Relaxed structures: MoOS

In MoOS, every Mo atom was replaced by Ge, Sn or Pb. Each began in the structure of MoOS, and the atoms and the lattice relaxed within its symmetry.

GeOS (P4/nmm), unstable to distortion according to a learned potential, relaxed in PBE+D3(BJ):
{"group": "P4/nmm", "origin": 2, "cell": {"a": 3.346, "c": 7.247}, "sites": [["Ge", "2c", 0.25, 0.25, 0.8422], ["O", "2a", 0.25, 0.75, 0], ["S", "2c", 0.25, 0.25, 0.3486]]}

SnOS (P4/nmm), unstable to distortion according to a learned potential, relaxed in PBE+D3(BJ):
{"group": "P4/nmm", "origin": 2, "cell": {"a": 3.551, "c": 7.459}, "sites": [["O", "2a", 0.25, 0.75, 0], ["S", "2c", 0.25, 0.25, 0.3431], ["Sn", "2c", 0.25, 0.25, 0.8304]]}

PbOS (P4/nmm), held on the lattice of MoOS, relaxed in PBE+D3(BJ):
{"group": "P4/nmm", "origin": 2, "cell": {"a": 3.218, "c": 7.801}, "sites": [["O", "2a", 0.25, 0.75, 0], ["Pb", "2c", 0.25, 0.25, 0.7994], ["S", "2c", 0.25, 0.25, 0.3767]]}
